Relaxed structures: SnO2

One point defect at a time was put into SnO2: Sn vacancy (site 2 of 2); H interstitial. The perfect cell has 48 atoms. Its lattice was held, and the atoms relaxed.

SnO2 (Pnma), relaxed in r2SCAN:
{"group": "Pnma", "cell": {"a": 9.169, "b": 3.186, "c": 11.217}, "sites": [["O", "4c", 0.0225, 0.25, 0.7149], ["O", "4c", 0.0751, 0.75, 0.9271], ["O", "4c", 0.1162, 0.25, 0.4914], ["O", "4c", 0.2015, 0.25, 0.1481], ["Sn", "4c", 0.0594, 0.75, 0.1148], ["Sn", "4c", 0.0797, 0.75, 0.6058]]}

SnO2 (Pnma), relaxed in PBEsol:
{"group": "Pnma", "cell": {"a": 9.182, "b": 3.192, "c": 11.253}, "sites": [["O", "4c", 0.0219, 0.25, 0.7149], ["O", "4c", 0.076, 0.75, 0.9266], ["O", "4c", 0.1174, 0.25, 0.4914], ["O", "4c", 0.2017, 0.25, 0.149], ["Sn", "4c", 0.0599, 0.75, 0.1143], ["Sn", "4c", 0.0791, 0.75, 0.606]]}

A neutral Sn vacancy (site 2 of 2) in SnO2 (Pnma), 48-atom cell, spin-polarized, relaxed in r2SCAN:
47
Lattice="0 -6.3715 0 9.1688 0 0 0 3.1857 11.2174" pbc="T T T"
O 3.362 -5.575 0.055
O 3.571 -2.389 0.119
O 0.936 -5.575 0.717
O 0.796 -2.389 0.769
Sn 8.758 -3.993 1.318
Sn 5.471 -2.389 1.274
Sn 8.758 -0.786 1.318
O 7.6 -5.575 1.642
O 7.454 -2.389 1.666
O 4.674 -3.775 2.443
O 4.674 -1.003 2.443
O 0.333 -3.967 3.221
O 0.333 -0.811 3.221
O 2.75 0.796 4.007
O 2.734 -2.389 4.078
Sn 4.049 -3.976 4.345
Sn 4.049 -0.802 4.345
Sn 0.757 -2.389 4.492
Sn 0.754 0.796 4.464
O 5.27 0.796 4.815
O 5.298 -2.389 4.856
O 8.079 -2.389 5.492
O 8.078 0.796 5.479
O 1.032 -3.993 5.776
O 1.032 -0.786 5.776
O 3.865 -3.976 6.448
O 3.865 -0.803 6.448
Sn 8.375 -3.988 6.777
Sn 8.375 -0.791 6.777
Sn 5.108 -2.389 6.911
Sn 5.073 0.796 6.917
O 6.392 -3.994 7.298
O 6.392 -0.785 7.298
O 8.88 -2.389 8.008
O 8.862 0.796 8.019
O 4.383 -2.389 8.832
O 4.21 0.796 8.771
O 1.796 -0.777 9.489
O 1.796 2.37 9.489
Sn 0.513 -2.389 9.87
Sn 0.478 0.796 9.891
Sn 3.777 -0.811 10.002
Sn 3.777 2.404 10.002
O 8.479 -0.81 10.44
O 8.479 2.403 10.44
O 5.63 -0.504 10.886
O 5.63 2.097 10.886

A neutral Sn vacancy (site 2 of 2) in SnO2 (Pnma), 48-atom cell, spin-polarized, relaxed in PBEsol:
47
Lattice="0 -6.3842 0 9.182 0 0 0 3.1921 11.2529" pbc="T T T"
O 3.369 -5.586 0.049
O 3.461 -2.394 0.163
O 0.883 -5.586 0.754
O 0.8 -2.394 0.782
Sn 8.732 -3.99 1.326
Sn 8.732 -0.798 1.326
Sn 5.4 -2.394 1.35
O 7.583 -5.586 1.659
O 7.446 -2.394 1.695
O 4.8 -3.933 2.44
O 4.8 -0.855 2.44
O 0.331 -3.976 3.231
O 0.331 -0.812 3.231
O 2.764 -2.394 4.027
O 2.769 0.798 4.01
Sn 4.091 -3.989 4.297
Sn 4.091 -0.799 4.297
Sn 0.778 -2.394 4.496
Sn 0.77 0.798 4.47
O 5.332 -2.394 4.858
O 5.31 0.798 4.856
O 8.092 -2.394 5.503
O 8.092 0.798 5.49
O 1.052 -3.998 5.795
O 1.052 -0.79 5.795
O 3.861 -3.98 6.425
O 3.861 -0.808 6.425
Sn 8.389 -3.994 6.8
Sn 8.389 -0.795 6.8
Sn 5.108 -2.394 6.931
Sn 5.065 0.798 6.951
O 6.394 -4.003 7.323
O 6.394 -0.785 7.323
O 8.886 -2.394 8.04
O 8.876 0.798 8.04
O 4.161 0.798 8.791
O 4.384 -2.394 8.851
O 1.796 -0.784 9.517
O 1.796 2.38 9.517
Sn 0.52 -2.394 9.918
Sn 0.493 0.798 9.923
Sn 3.796 -0.812 10.072
Sn 3.796 2.408 10.072
O 8.477 -0.804 10.473
O 8.477 2.4 10.473
O 5.635 -0.423 10.935
O 5.635 2.019 10.935

A neutral H interstitial in SnO2 (Pnma), 48-atom cell, relaxed in r2SCAN:
49
Lattice="0 -6.3715 0 9.1688 0 0 0 3.1857 11.2174" pbc="T T T"
O 3.472 -5.575 0.139
O 3.479 -2.389 0.142
O 0.658 -5.575 0.798
O 0.655 -2.389 0.779
Sn 5.297 -5.575 1.186
Sn 5.298 -2.389 1.185
Sn 8.59 -3.978 1.259
Sn 8.59 -0.8 1.259
O 7.3 -5.575 1.676
O 7.298 -2.389 1.662
O 4.806 -3.982 2.428
O 4.806 -0.797 2.428
O 0.193 -3.977 3.17
O 0.193 -0.801 3.17
O 2.786 0.796 3.945
O 2.719 -2.389 3.994
Sn 4.059 -3.972 4.323
Sn 4.059 -0.806 4.323
Sn 0.778 0.796 4.326
Sn 0.701 -2.389 4.413
O 5.281 -2.389 4.83
O 5.348 0.796 4.837
H 7.03 0.796 4.945
O 7.937 0.796 5.374
O 8.061 -2.389 5.493
O 0.953 -4.044 5.692
O 0.953 -0.735 5.692
O 3.838 -3.991 6.413
O 3.838 -0.788 6.413
Sn 8.376 -3.954 6.813
Sn 8.376 -0.825 6.813
Sn 5.062 -2.389 6.931
Sn 5.035 0.796 6.964
O 6.379 -3.99 7.269
O 6.379 -0.788 7.269
O 8.944 -2.389 8.011
O 8.892 0.796 7.951
O 4.312 -2.389 8.829
O 4.31 0.796 8.848
O 1.804 -0.791 9.539
O 1.804 2.384 9.539
Sn 0.516 -2.389 9.925
Sn 0.493 0.796 9.898
Sn 3.793 -0.798 10.069
Sn 3.793 2.391 10.069
O 8.431 -0.799 10.371
O 8.431 2.391 10.371
O 5.613 -0.799 11.115
O 5.613 2.392 11.115

A neutral H interstitial in SnO2 (Pnma), 48-atom cell, relaxed in PBEsol:
49
Lattice="0 -6.3842 0 9.182 0 0 0 3.1921 11.2529" pbc="T T T"
O 3.467 -5.586 0.145
O 3.474 -2.394 0.148
O 0.667 -5.586 0.798
O 0.664 -2.394 0.78
Sn 5.303 -5.586 1.193
Sn 5.303 -2.394 1.193
Sn 8.6 -3.987 1.253
Sn 8.6 -0.802 1.253
O 7.312 -5.586 1.689
O 7.31 -2.394 1.676
O 4.815 -3.99 2.441
O 4.815 -0.798 2.441
O 0.198 -3.984 3.172
O 0.198 -0.804 3.172
O 2.727 -2.394 4.004
O 2.797 0.798 3.958
Sn 4.068 -3.98 4.345
Sn 4.068 -0.809 4.345
Sn 0.772 0.798 4.335
Sn 0.701 -2.394 4.423
O 5.302 -2.394 4.846
O 5.384 0.798 4.857
H 6.985 0.798 4.979
O 7.933 0.798 5.392
O 8.063 -2.394 5.502
O 0.964 -4.052 5.706
O 0.964 -0.736 5.706
O 3.838 -4.001 6.439
O 3.838 -0.787 6.439
Sn 8.388 -3.964 6.825
Sn 8.388 -0.824 6.825
Sn 5.071 -2.394 6.955
Sn 5.047 0.798 6.992
O 6.389 -3.996 7.307
O 6.389 -0.792 7.307
O 8.96 -2.394 8.027
O 8.909 0.798 7.971
O 4.319 -2.394 8.86
O 4.319 0.798 8.882
O 1.807 -0.793 9.556
O 1.807 2.389 9.556
Sn 0.495 0.798 9.927
Sn 0.516 -2.394 9.952
Sn 3.8 -0.8 10.105
Sn 3.8 2.397 10.105
O 8.433 -0.8 10.392
O 8.433 2.396 10.392
O 5.63 -0.801 11.153
O 5.63 2.397 11.153
